Relaxed structures: ZnSe

Biaxial strain was applied to ZnSe in the (001) plane. Positive strain is tensile. The atoms and the rest of the lattice relaxed, so that the only stress is the imposed one.

ZnSe (F-43m), -2% biaxial strain in the (001) plane, relaxed in PBEsol (VASP):
{"group": "I-4m2", "cell": {"a": 3.907, "c": 5.772}, "sites": [["Se", "2c", 0, 0.5, 0.25], ["Zn", "2a", 0, 0, 0]]}

ZnSe (F-43m), -1% biaxial strain in the (001) plane, relaxed in PBEsol (VASP):
{"group": "I-4m2", "cell": {"a": 3.947, "c": 5.706}, "sites": [["Se", "2c", 0, 0.5, 0.25], ["Zn", "2a", 0, 0, 0]]}

ZnSe (F-43m), +1% biaxial strain in the (001) plane, relaxed in PBEsol (VASP):
{"group": "I-4m2", "cell": {"a": 4.027, "c": 5.57}, "sites": [["Se", "2c", 0, 0.5, 0.25], ["Zn", "2a", 0, 0, 0]]}

ZnSe (F-43m), +2% biaxial strain in the (001) plane, relaxed in PBEsol (VASP):
{"group": "I-4m2", "cell": {"a": 4.066, "c": 5.501}, "sites": [["Se", "2d", 0, 0.5, 0.75], ["Zn", "2a", 0, 0, 0]]}
